Relaxed structures: PbSiCTe

Sheets with different numbers of (0001) layers were taken from layered PbSiCTe, stacked as in the bulk. Indices refer to the conventional cell of the ordered crystal (R3m). Each sheet stands free in vacuum, and its atoms and in-plane lattice relaxed.

A sheet of PbSiCTe (R3m), 1 layer, relaxed in rVV10 (Quantum ESPRESSO):
4
Lattice="3.8987 0 0 -1.9493 3.3764 0 0 0 17.242" pbc="T T F"
Pb 0 0 6.497
C 1.949 1.125 7.532
Si 1.949 1.125 9.284
Te 0 2.251 10.746

A sheet of PbSiCTe (R3m), 2 layers, relaxed in rVV10 (Quantum ESPRESSO):
8
Lattice="3.8988 0 0 -1.9494 3.3765 0 0 0 25.574" pbc="T T F"
Pb 0 0 6.497
C 1.949 1.125 7.53
Si 1.949 1.125 9.283
Te 0 2.251 10.751
Pb 0 2.251 14.832
C 0 0 15.862
Si 0 0 17.615
Te 1.949 1.125 19.076
